Relaxed structures: MgCd2Zn3O6

The amount of Sb in MgCd2Zn3O6 was varied, by putting it in place of one Cd atom in cells of 48 and 24 atoms. In each cell the atoms and the lattice relaxed.

Sb substituting for Cd in MgCd2Zn3O6 (C2), 12.5% Sb, relaxed in PBE:
48
Lattice="6.8081 -0.012 -4.8407 0.0325 6.7922 -4.7774 3.3146 3.4179 9.5632" pbc="T T T"
Sb 5.275 5.113 -7.145
O 4.992 6.813 -5.827
Zn 3.376 3.434 -4.809
Zn 6.809 3.373 -4.777
Zn 6.829 6.781 -4.803
Zn 3.307 6.805 -4.711
O 6.927 1.674 -3.715
O 3.534 5.081 -3.668
O 6.607 5.076 -3.731
Cd 8.445 5.056 -2.456
Cd 8.537 8.523 -2.471
Cd 5.143 1.784 -2.408
Cd 1.737 5.132 -2.396
Mg 5.087 5.111 -2.41
Cd 5.079 8.483 -2.41
O 1.646 3.396 -1.051
O 5.067 3.562 -1.14
O 5.105 6.664 -1.139
O 8.42 6.807 -1.097
O 1.674 6.939 -1.122
Zn 6.79 3.421 -0.077
Zn 3.382 3.389 -0.013
Zn 6.757 6.705 -0.032
Zn 3.403 6.829 -0.035
O 6.746 1.707 0.966
O 3.341 5.117 0.999
O 3.208 1.71 1.12
O 6.889 5.066 1.095
O 3.574 8.475 1.128
O 6.846 8.494 1.293
Mg 8.446 5.07 2.303
Mg 1.671 1.709 2.401
Cd 5.071 5.079 2.362
Mg 5.086 8.49 2.406
O 8.379 6.718 3.511
O 8.443 3.559 3.598
O 5.048 6.917 3.623
O 5.047 10.06 3.622
O 1.668 3.255 3.654
O 5.066 3.384 3.796
Zn 6.799 3.454 4.73
Zn 3.363 6.72 4.703
Zn 3.323 3.371 4.803
O 3.32 8.491 5.695
O 6.742 5.149 5.775
O 3.186 5.094 5.883
Cd 5.008 5.086 7.138
Zn 3.346 3.48 9.488

Sb substituting for Cd in MgCd2Zn3O6 (C2), 25% Sb, relaxed in PBE (doubtful):
24
Lattice="-3.4811 0.012 -4.8185 -3.3902 -6.8464 -0.0476 -6.7371 0.0118 4.6588" pbc="T T T"
O -6.676 -5.134 -3.708
O -3.715 -1.667 -3.586
Mg -5.093 -5.184 -2.483
Cd -8.549 -5.004 -2.524
Sb -5.36 -1.738 -2.344
O -4.985 -3.574 -1.258
O -8.438 -6.825 -1.219
O -5.034 -6.708 -1.203
O -8.515 -3.21 -1.223
O -8.522 -0.158 -1.236
Zn -6.723 -6.812 -0.137
Zn -3.382 -6.788 -0.053
Zn -10.199 -3.445 -0.138
Zn -6.827 -3.382 -0.108
Zn -6.866 -0.002 -0.077
Zn -3.361 -3.491 -0.031
O -10.281 -5.149 0.929
O -6.761 -5.102 0.874
O -3.568 -1.702 0.927
O -6.635 -1.708 0.991
Cd -8.463 -1.69 2.247
Cd -8.491 -5.164 2.267
Mg -5.112 -1.69 2.282
O -8.397 -3.402 3.618
